K2MgSnSe4 (I-4)

K2MgSnSe4 was derived from Na2MgSnSe4 (I-4) by replacing Na by K.

The geometry is from r2SCAN (our DFT code, 500 eV cutoff) under symmetry constraints. Single-point runs followed with the hybrid HSE06 (our DFT code). Values from PBEsol (our DFT code) and the machine-learned potential PET-OMAD-S follow a separate relaxation.

Computing times, on virtual CPUs of a shared AMD EPYC server
Method | k-points | One run
r2SCAN (our DFT code) | 5×5×5 | 66 s on 1 CPU
PBEsol (our DFT code) | 5×5×5 | 45 s on 1 CPU
rMGGAC (VASP) | 5×5×5 | not given
HSE06 (our DFT code) | 3×3×3 | 69 s on 1 CPU
DD-RSH-CAM (our DFT code) | 3×3×3 | 98 s on 1 CPU
PET-OMAD-S | n/a | 1 s on 1 CPU
One run is the wall time to compute the 8-atom cell from scratch, at fixed geometry with those k-points, plus any analysis of its bands, orbitals and charges, which differs between methods. One run of DD-RSH-CAM (our DFT code) leaves out the run for its permittivity.

The crystal is tetragonal (I-4). Its primitive cell in fractional coordinates:
a, b, c = 6.957, 6.957, 6.957 Å; α, β, γ = 114.18°, 114.18°, 100.41°
K 0 0 0
K 0.25 0.75 0.5
Mg 0.5 0.5 0
Se 0.4358 0.8714 0.0953
Se 0.1286 0.2239 0.5644
Se 0.7761 0.3405 0.9047
Se 0.6595 0.5642 0.4356
Sn 0.75 0.25 0.5

Mg has 4 Se at 2.56 Å; Sn has 4 Se at 2.54 Å.

Property | Method and value
Band gap (eV) | r2SCAN gives 2.39, HSE06 gives 2.81, PBEsol gives 1.83
Formation energy (eV/atom) | r2SCAN gives −1.150, PBEsol gives −0.947, PET-OMAD-S gives −0.944
Volume per atom (Å³) | r2SCAN gives 31.81, PBEsol gives 31.00, PET-OMAD-S gives 31.06
Mean static permittivity | r2SCAN gives 10.3, PBEsol gives 12.0
Harmonic-mean electron mass (m_e) | r2SCAN gives 0.367, PBEsol gives 0.294
Harmonic-mean hole mass (m_e) | r2SCAN gives 0.77, PBEsol gives 0.68

In r2SCAN the gap is direct; the valence edge is mainly Se p. rMGGAC in the program VASP disagrees on the harmonic-mean electron mass, giving 0.476 m_e. The hybrid DD-RSH-CAM in our DFT code disagrees on the band gap, giving 3.56 eV.

At 0 K, r2SCAN finds no imaginary vibration at the zone centre, though PBEsol finds it unstable against strain.